Relaxed structures: InSb

The amount of Sn in strained InSb was varied, by putting it in place of one In atom in cells of 32, 16 and 8 atoms. In each cell the atoms and the lattice normal to the strained plane relaxed.

InSb (I-4m2), under +1% of biaxial strain in the (001) plane, relaxed in PBEsol (VASP) (doubtful):
{"group": "I-4m2", "cell": {"a": 4.658, "c": 6.448}, "sites": [["In", "2a", 0, 0, 0], ["Sb", "2c", 0, 0.5, 0.25]]}

InSb (I-4m2), under +1% of biaxial strain in the (001) plane, relaxed in LDA (Quantum ESPRESSO):
{"group": "I-4m2", "cell": {"a": 4.658, "c": 6.226}, "sites": [["In", "2a", 0, 0, 0], ["Sb", "2c", 0, 0.5, 0.25]]}

InSb (I-4m2), under +1% of biaxial strain in the (001) plane, relaxed in SCAN (VASP):
{"group": "I-4m2", "cell": {"a": 4.658, "c": 6.451}, "sites": [["In", "2a", 0, 0, 0], ["Sb", "2c", 0, 0.5, 0.25]]}

Sn substituting for In in InSb (I-4m2), under +1% of biaxial strain in the (001) plane, 6.25% Sn, relaxed in PBEsol (VASP):
{"group": "I-42m", "cell": {"a": 13.174, "c": 12.974}, "sites": [["In", "2b", 0, 0, 0.5], ["In", "4c", 0, 0.5, 0], ["In", "8i", 0.2494, 0.2494, 0.5019], ["In", "16j", 0.0019, 0.2505, 0.2506], ["Sb", "8i", 0.1252, 0.1252, 0.3757], ["Sb", "8i", 0.1268, 0.1268, 0.8731], ["Sb", "16j", 0.1243, 0.3747, 0.6252], ["Sn", "2a", 0, 0, 0]]}

Sn substituting for In in InSb (I-4m2), under +1% of biaxial strain in the (001) plane, 6.25% Sn, relaxed in PBE (SIESTA):
{"group": "I-42m", "cell": {"a": 13.174, "c": 13.522}, "sites": [["In", "2b", 0, 0, 0.5], ["In", "4c", 0, 0.5, 0], ["In", "8i", 0.2493, 0.2493, 0.5018], ["In", "16j", 0.0017, 0.2507, 0.2507], ["Sb", "8i", 0.1252, 0.1252, 0.3755], ["Sb", "8i", 0.1271, 0.1271, 0.873], ["Sb", "16j", 0.1245, 0.3749, 0.6252], ["Sn", "2a", 0, 0, 0]]}

Sn substituting for In in InSb (I-4m2), under +1% of biaxial strain in the (001) plane, 12.5% Sn, relaxed in PBEsol (VASP):
{"group": "I-4m2", "cell": {"a": 9.316, "c": 13.053}, "sites": [["In", "2b", 0, 0, 0.5], ["In", "4f", 0, 0.5, 0.5024], ["In", "8h", 0.2474, 0.2526, 0.75], ["Sb", "8i", 0, 0.249, 0.6243], ["Sb", "8i", 0, 0.2539, 0.1271], ["Sn", "2a", 0, 0, 0]]}

Sn substituting for In in InSb (I-4m2), under +1% of biaxial strain in the (001) plane, 12.5% Sn, relaxed in PBE (SIESTA):
{"group": "I-4m2", "cell": {"a": 9.316, "c": 13.619}, "sites": [["In", "2b", 0, 0, 0.5], ["In", "4f", 0, 0.5, 0.5031], ["In", "8h", 0.2477, 0.2523, 0.75], ["Sb", "8i", 0, 0.2486, 0.6247], ["Sb", "8i", 0, 0.2545, 0.1267], ["Sn", "2a", 0, 0, 0]]}

Sn substituting for In in InSb (I-4m2), under +1% of biaxial strain in the (001) plane, 25% Sn, relaxed in PBEsol (VASP) (doubtful):
{"group": "I-42m", "cell": {"a": 6.587, "c": 13.215}, "sites": [["In", "2b", 0, 0, 0.5], ["In", "4d", 0, 0.5, 0.25], ["Sb", "8i", 0.2463, 0.2463, 0.6264], ["Sn", "2a", 0, 0, 0]]}

Sn substituting for In in InSb (I-4m2), under +1% of biaxial strain in the (001) plane, 25% Sn, relaxed in LDA (Quantum ESPRESSO):
{"group": "I-42m", "cell": {"a": 6.587, "c": 12.748}, "sites": [["In", "2b", 0, 0, 0.5], ["In", "4d", 0, 0.5, 0.25], ["Sb", "8i", 0.2463, 0.2463, 0.6263], ["Sn", "2a", 0, 0, 0]]}

Sn substituting for In in InSb (I-4m2), under +1% of biaxial strain in the (001) plane, 25% Sn, relaxed in SCAN (VASP):
{"group": "I-42m", "cell": {"a": 6.587, "c": 13.236}, "sites": [["In", "2b", 0, 0, 0.5], ["In", "4d", 0, 0.5, 0.25], ["Sb", "8i", 0.2458, 0.2458, 0.6266], ["Sn", "2a", 0, 0, 0]]}

Sn substituting for In in InSb (I-4m2), under +1% of biaxial strain in the (001) plane, 25% Sn, relaxed in PBE (SIESTA):
{"group": "I-42m", "cell": {"a": 6.587, "c": 13.821}, "sites": [["In", "2b", 0, 0, 0.5], ["In", "4d", 0, 0.5, 0.25], ["Sb", "8i", 0.2465, 0.2465, 0.6264], ["Sn", "2a", 0, 0, 0]]}
